Computed properties of InMnGaCl6 (P312)

This crystal was built from InMnGaF6 (P312) by replacing F by Cl.

We optimised the atoms and lattice with plane-wave PBEsol in VASP, keeping the symmetry. We then ran the hybrid HSE06 (VASP) and TASK (VASP) on the result.

Computing times, on virtual CPUs of a shared Intel Xeon server
Method | k-points | One run
PBEsol (VASP) | 4×4×4 | not given
TASK (VASP) | 4×4×4 | not given
MS2 (GPAW) | 4×4×4 | 8.8 min on 8 CPUs
HSE06 (VASP) | 2×2×2 | not given
PBEsol+DMFT (w2dynamics) | 6×6×6 | not given
One run is the wall time to compute the 9-atom cell from scratch, at fixed geometry with those k-points, plus any analysis of its bands, orbitals and charges, which differs between methods. DMFT's k-points and times are for primitive cells, which can have fewer atoms, and one run covers its bands and all the iterations of its loop.

The formation energy's elemental references include antiferromagnetic fcc Mn. The anisotropy is the energy with the spins across an axis, as a mean over such directions, less that with them along it. Here that axis is the crystal's main axis of symmetry. It is the spin-orbit part alone, with no dipolar or shape energy, for a perfectly ordered crystal at 0 K, from the magnetic force theorem on a finer k-mesh than the one listed (in the first method, 8×8×7). In tests on six insulators of Cr or Mn, PBEsol missed by up to 0.25 meV per magnetic atom, so a smaller value's sign is uncertain. TASK is a meta-GGA for band gaps, whose exchange depends strongly on the kinetic energy density, with LDA correlation. The spins were started parallel, and another order may lie lower.

Band gap (eV): PBEsol gives 1.25, HSE06 gives 2.90, TASK gives 2.91
Formation energy (eV/atom): PBEsol gives −1.033
Spin moment per atom (μB): PBEsol gives 0.56, HSE06 gives 0.56, TASK gives 0.56
Volume per atom (Å³): PBEsol gives 26.56
Magnetocrystalline anisotropy (positive for an easy axis), in meV/atom: PBEsol gives 0.006
Magnetocrystalline anisotropy per volume (positive for an easy axis), in MJ/m³: PBEsol gives 0.03

In PBEsol the valence edge is mainly Cl p and Mn d; the conduction edge is mainly Mn d and Ga s. Dynamical mean-field theory (PBEsol+DMFT in w2dynamics; U = 6.8 eV and J = 0.76 eV on Mn d; a static U of 4 eV on Cl p) describes the paramagnet at 600 K. Such results depend on U and J, and a gap is typically 0.6 eV off. The paramagnet is an insulator, whose states are 16% Mn d just below the gap and 1% just above. It has a gap of about 2.4 eV and unscreened d moments of up to 4.8 μB.

The crystal is trigonal, P312 (No. 149), with a = 6.324 Å, c = 6.902 Å. Its sites are Cl 6l (0.3473, 0.3056, 0.199); Mn 1a (0, 0, 0); Ga 1e (2/3, 1/3, 0); In 1d (1/3, 2/3, 1/2).